Crystal record: PtRu5 (P-3m1)

This crystal was derived from PtCu5 (P-3m1; itself made from Cu by substitution) by replacing Cu by Ru.

Structure relaxed by PBEsol in the program VASP. Relaxed separately: the machine-learned potential MACE-MPA-0.

Computing times, on virtual CPUs of a shared server
Method | k-points | One run
PBEsol (VASP) | 15×15×3 | 2 min on 1 CPU
r2SCAN (VASP) | 15×15×3 | 4.4 min on 2 CPUs
MACE-MPA-0 | n/a | under 1 s on 1 CPU
One run is the wall time to compute the 6-atom cell from scratch, at fixed geometry with those k-points, plus any analysis of its bands, orbitals and charges, which differs between methods.

The density of states is a broadened average over interpolated bands, and can be 20% or more from the value at the Fermi level itself.

Property | PBEsol | MACE-MPA-0
Formation energy (eV/atom) | 0.077 | 0.088
Volume per atom (Å³) | 13.65 | 14.30
Bulk modulus (GPa) | n/a | 305
Density of states at E_F (states/eV per atom) | 1.03 | n/a

It has no band gap in PBEsol, and the states at the Fermi level are mainly Ru d.

At 0 K, MACE-MPA-0 finds no imaginary vibration at the zone centre. In PBEsol it is unstable against its elements.

The crystal is trigonal (P-3m1). Its primitive cell in JSON:
{"lattice_angstrom": [[2.6779, 0.0, 0.0], [-1.339, 2.3192, 0.0], [0.0, 0.0, 13.1836]], "species": ["Ru", "Ru", "Ru", "Ru", "Ru", "Pt"], "fractional": [[0.3333, 0.6667, 0.1742], [0.6667, 0.3333, 0.8258], [0.3333, 0.6667, 0.6666], [0.0, 0.0, 0.5], [0.6667, 0.3333, 0.3334], [0.0, 0.0, 0.0]]}